Relaxed structures: Hf2TaSe3Te3

In Hf2TaSe3Te3, every Ta atom was replaced by V, Nb, Mo or Re. Each began in the structure of Hf2TaSe3Te3, and the atoms and the lattice relaxed within its symmetry.

Hf2TaSe3Te3 (P3m1), relaxed in rev-vdW-DF2 (VASP):
{"group": "P3m1", "cell": {"a": 3.732, "c": 19.484}, "sites": [["Hf", "1a", 0, 0, 0.0001], ["Hf", "1a", 0, 0, 0.6649], ["Se", "1b", "1/3", "2/3", 0.7463], ["Se", "1c", "2/3", "1/3", 0.2516], ["Se", "1c", "2/3", "1/3", 0.5833], ["Ta", "1a", 0, 0, 0.3295], ["Te", "1b", "1/3", "2/3", 0.0963], ["Te", "1b", "1/3", "2/3", 0.4237], ["Te", "1c", "2/3", "1/3", 0.9044]]}

Hf2VSe3Te3 (P3m1), spin-polarized, unstable to distortion according to a learned potential, relaxed in r2SCAN+rVV10 (VASP):
{"group": "P3m1", "cell": {"a": 3.768, "c": 19.399}, "sites": [["Hf", "1a", 0, 0, 0.004], ["Hf", "1a", 0, 0, 0.6633], ["Se", "1b", "1/3", "2/3", 0.7435], ["Se", "1c", "2/3", "1/3", 0.2586], ["Se", "1c", "2/3", "1/3", 0.5837], ["Te", "1b", "1/3", "2/3", 0.0987], ["Te", "1b", "1/3", "2/3", 0.4147], ["Te", "1c", "2/3", "1/3", 0.9091], ["V", "1a", 0, 0, 0.3243]]}

Hf2VSe3Te3 (P3m1), spin-polarized, unstable to distortion according to a learned potential, relaxed in rev-vdW-DF2 (VASP):
{"group": "P3m1", "cell": {"a": 3.734, "c": 19.126}, "sites": [["Hf", "1a", 0, 0, 0.004], ["Hf", "1a", 0, 0, 0.6627], ["Se", "1b", "1/3", "2/3", 0.7458], ["Se", "1c", "2/3", "1/3", 0.2573], ["Se", "1c", "2/3", "1/3", 0.5799], ["Te", "1b", "1/3", "2/3", 0.1019], ["Te", "1b", "1/3", "2/3", 0.4165], ["Te", "1c", "2/3", "1/3", 0.9063], ["V", "1a", 0, 0, 0.3256]]}

Hf2NbSe3Te3 (P3m1), relaxed in rev-vdW-DF2 (VASP):
{"group": "P3m1", "cell": {"a": 3.73, "c": 19.454}, "sites": [["Hf", "1a", 0, 0, 0.0008], ["Hf", "1a", 0, 0, 0.6649], ["Nb", "1a", 0, 0, 0.3285], ["Se", "1b", "1/3", "2/3", 0.7466], ["Se", "1c", "2/3", "1/3", 0.2502], ["Se", "1c", "2/3", "1/3", 0.5833], ["Te", "1b", "1/3", "2/3", 0.0972], ["Te", "1b", "1/3", "2/3", 0.4236], ["Te", "1c", "2/3", "1/3", 0.9048]]}

Hf2MoSe3Te3 (P3m1), unstable to distortion according to a learned potential, relaxed in rev-vdW-DF2 (VASP):
{"group": "P3m1", "cell": {"a": 3.698, "c": 19.299}, "sites": [["Hf", "1a", 0, 0, 0.003], ["Hf", "1a", 0, 0, 0.6635], ["Mo", "1a", 0, 0, 0.3277], ["Se", "1b", "1/3", "2/3", 0.7464], ["Se", "1c", "2/3", "1/3", 0.2519], ["Se", "1c", "2/3", "1/3", 0.5803], ["Te", "1b", "1/3", "2/3", 0.1009], ["Te", "1b", "1/3", "2/3", 0.4207], ["Te", "1c", "2/3", "1/3", 0.9056]]}

Hf2VSe3Te3 (P3m1), held on the lattice of Hf2TaSe3Te3, spin-polarized, relaxed in r2SCAN+rVV10 (VASP):
{"group": "P3m1", "cell": {"a": 3.759, "c": 19.668}, "sites": [["Hf", "1a", 0, 0, 0.004], ["Hf", "1a", 0, 0, 0.6635], ["Se", "1b", "1/3", "2/3", 0.7429], ["Se", "1c", "2/3", "1/3", 0.2591], ["Se", "1c", "2/3", "1/3", 0.5847], ["Te", "1b", "1/3", "2/3", 0.0977], ["Te", "1b", "1/3", "2/3", 0.4138], ["Te", "1c", "2/3", "1/3", 0.91], ["V", "1a", 0, 0, 0.3243]]}

Hf2VSe3Te3 (P3m1), held on the lattice of Hf2TaSe3Te3, spin-polarized, relaxed in rev-vdW-DF2 (VASP):
{"group": "P3m1", "cell": {"a": 3.732, "c": 19.482}, "sites": [["Hf", "1a", 0, 0, 0.0043], ["Hf", "1a", 0, 0, 0.6634], ["Se", "1b", "1/3", "2/3", 0.7452], ["Se", "1c", "2/3", "1/3", 0.2574], ["Se", "1c", "2/3", "1/3", 0.582], ["Te", "1b", "1/3", "2/3", 0.1006], ["Te", "1b", "1/3", "2/3", 0.4145], ["Te", "1c", "2/3", "1/3", 0.908], ["V", "1a", 0, 0, 0.3247]]}
